Relaxed structures: Cu2HgSnS3Se

In Cu2HgSnS3Se, every Sn atom was replaced by Hf or Pb. Each began in the structure of Cu2HgSnS3Se, and the atoms and the lattice relaxed within its symmetry.

Cu2HgSnS3Se (Cm), relaxed in PBEsol (VASP):
{"group": "Cm", "cell": {"a": 7.927, "b": 7.932, "c": 6.77, "beta": 125.49}, "sites": [["Cu", "4b", 0.4995, 0.2644, 0], ["Hg", "2a", 0.0068, 0.5, 0.5189], ["S", "2a", 0.1107, 0, 0.2313], ["S", "4b", 0.1499, 0.2411, 0.7976], ["Se", "2a", 0.1179, 0.5, 0.2198], ["Sn", "2a", 0.0139, 0, 0.5162]]}

Cu2HgSnS3Se (Cm), relaxed in vdW-DF2 (VASP):
{"group": "Cm", "cell": {"a": 8.354, "b": 8.367, "c": 7.094, "beta": 125.66}, "sites": [["Cu", "4b", 0.4984, 0.2659, 0.9999], ["Hg", "2a", 0.0079, 0.5, 0.5157], ["S", "2a", 0.1084, 0, 0.2341], ["S", "4b", 0.1485, 0.2377, 0.796], ["Se", "2a", 0.123, 0.5, 0.2218], ["Sn", "2a", 0.015, 0, 0.5178]]}

Cu2HgHfS3Se (Cm), relaxed in PBEsol (VASP):
{"group": "Cm", "cell": {"a": 7.855, "b": 7.899, "c": 6.729, "beta": 125.12}, "sites": [["Cu", "4b", 0.4998, 0.2635, 0.9984], ["Hf", "2a", 0.0208, 0, 0.5268], ["Hg", "2a", 0.498, 0, 0.511], ["S", "2a", 0.1033, 0, 0.2341], ["S", "4b", 0.1483, 0.2415, 0.7915], ["Se", "2a", 0.1297, 0.5, 0.2298]]}

Cu2HgHfS3Se (Cm), relaxed in vdW-DF2 (VASP):
{"group": "Cm", "cell": {"a": 8.308, "b": 8.349, "c": 7.021, "beta": 125.79}, "sites": [["Cu", "4b", 0.4974, 0.2661, 0.9977], ["Hf", "2a", 0.0204, 0, 0.5262], ["Hg", "2a", 0.004, 0.5, 0.5091], ["S", "2a", 0.1033, 0, 0.2437], ["S", "4b", 0.1442, 0.2335, 0.7871], ["Se", "2a", 0.1371, 0.5, 0.2329]]}

Cu2HgPbS3Se (Cm), relaxed in PBEsol (VASP):
{"group": "Cm", "cell": {"a": 7.961, "b": 8.004, "c": 6.901, "beta": 125.15}, "sites": [["Cu", "4b", 0.0006, 0.2366, 0.0013], ["Hg", "2a", 0.0074, 0.5, 0.5204], ["Pb", "2a", 0.0143, 0, 0.5151], ["S", "2a", 0.1163, 0, 0.2176], ["S", "4b", 0.1539, 0.2534, 0.8077], ["Se", "2a", 0.1011, 0.5, 0.2103]]}

Cu2HgPbS3Se (Cm), relaxed in vdW-DF2 (VASP):
{"group": "Cm", "cell": {"a": 8.371, "b": 8.432, "c": 7.271, "beta": 125.13}, "sites": [["Cu", "4b", 0.0017, 0.2349, 0.0011], ["Hg", "2a", 0.0086, 0, 0.5186], ["Pb", "2a", 0.0002, 0.5, 0.5165], ["S", "2a", 0.1015, 0, 0.2161], ["S", "4b", 0.1559, 0.2468, 0.8087], ["Se", "2a", 0.1079, 0.5, 0.2106]]}
